Computed properties of ZnAlPSe (R3m)

The starting structure is a calculated one, made by putting other elements into a structure from the Materials Project or the Crystallography Open Database and relaxing it with the learned potential PET-OMat.

How was it computed?
Structure relaxed by r2SCAN in our DFT code. Relaxed separately: the hybrid HSE06 (VASP), PBEsol (our DFT code) and PBEsol+U (VASP; U = 5 eV on Zn d).

Computing times, on virtual CPUs of a shared AMD EPYC server
Method | k-points | One run
r2SCAN (our DFT code) | 8×8×8 | 33 s on 1 CPU
r2SCAN (GPAW) | 8×8×8 | not given
PBEsol (our DFT code) | 8×8×8 | 22 s on 1 CPU
PBEsol+U (VASP) | 8×8×8 | not given
r2SCAN+SOC (our DFT code) | 8×8×8 | 61 s on 1 CPU
DD-PBE0 (our DFT code) | 5×5×5 | 37 s on 1 CPU
HSE06 (VASP) | 5×5×5 | not given
RPA@r2SCAN (VASP) | n/a | not given
One run is the wall time to compute the 4-atom cell from scratch, at fixed geometry with those k-points, plus any analysis of its bands, orbitals and charges, which differs between methods. One run of DD-PBE0 (our DFT code) leaves out the run for its permittivity. Semilocal runs correct the energies, forces and stresses of HSE06 (VASP) for a coarse k-mesh, and a single run's time leaves them out. The RPA's time for a cell covers about twenty starts of its program, on the primitive cell and several k-meshes, which count as one run.

The formation energy's elemental references include orthorhombic P. The HSE06 k-mesh is coarse, which can put its gap about 0.1 eV off.

Where are the atoms?
The crystal is trigonal (R3m). Its primitive cell in POSCAR format:
ZnAlPSe
1.0
-3.9237 0 0
1.9618 -3.398 0
1.9618 1.1327 6.4452
Al P Zn Se
1 1 1 1
Direct
0.0186 0.5093 0.5279
0.7588 0.8794 0.6382
0.0002 0.0001 0.0003
0.766 0.383 0.149

Al has 3 P at 2.37 and 1 Se at 2.44 Å; Zn has 1 P at 2.33 and 3 Se at 2.46 Å.

What does the calculation predict?
Property | r2SCAN | HSE06 | PBEsol | PBEsol+U
Band gap (eV) | 2.49 | 2.95 | 1.98 | 2.03
Formation energy (eV/atom) | −0.789 | −0.782 | −0.618 | n/a
Volume per atom (Å³) | 21.48 | 21.63 | 21.27 | 21.12
Mean static permittivity | n/a | n/a | 10.3 | n/a
Bulk modulus (GPa) | 78 | n/a | 76 | n/a
Harmonic-mean electron mass (m_e) | 0.359 | 0.349 | n/a | 0.350

In r2SCAN the gap is indirect; the valence edge is mainly Se p and P p. OptPBE-vdW in the program VASP disagrees on the harmonic-mean electron mass, giving 0.140 m_e. The cohesive energies that follow leave out zero-point motion and spin-orbit coupling. Auxiliary-field quantum Monte Carlo (AFQMC, in our DFT code with VASP) gives a cohesive energy of 3.58 ± 0.05 eV/atom at the r2SCAN geometry, while PBEsol gives 3.69, r2SCAN gives 3.54, Hartree-Fock gives 2.18 and the RPA on Hartree-Fock's orbitals gives 3.27.

What is known of its stability?
At 0 K, PBEsol finds no imaginary vibration at the zone centre. The RPA's numerical error is about 5 meV per atom in a crystal with a clear gap and 15 in one without, or at times three times that, so it doesn't resolve smaller differences. In RPA@r2SCAN (VASP), at the r2SCAN geometry, this crystal's formation energy from the elements is −0.847 eV/atom.